Relaxed structures: HfS2

Biaxial strain was applied to a sheet of HfS2 in its plane. Positive strain is tensile. Only the atoms relaxed in the strained cells.

A sheet of HfS2, +0.75% biaxial strain in its plane, relaxed in PBEsol (GPAW):
3
Lattice="1.8118 3.1381 0 -3.6235 0 0 0 0 15.9087" pbc="T T F"
S 0 2.092 6.517
Hf 0 0 7.954
S -1.812 1.046 9.392

A sheet of HfS2, +1.5% biaxial strain in its plane, relaxed in PBEsol (GPAW):
3
Lattice="1.8253 3.1614 0 -3.6505 0 0 0 0 15.9087" pbc="T T F"
S 0 2.108 6.529
Hf 0 0 7.954
S -1.825 1.054 9.379

A sheet of HfS2, +2.25% biaxial strain in its plane, relaxed in PBEsol (GPAW):
3
Lattice="1.8387 3.1848 0 -3.6775 0 0 0 0 15.9087" pbc="T T F"
S 0 2.123 6.542
Hf 0 0 7.954
S -1.839 1.062 9.366
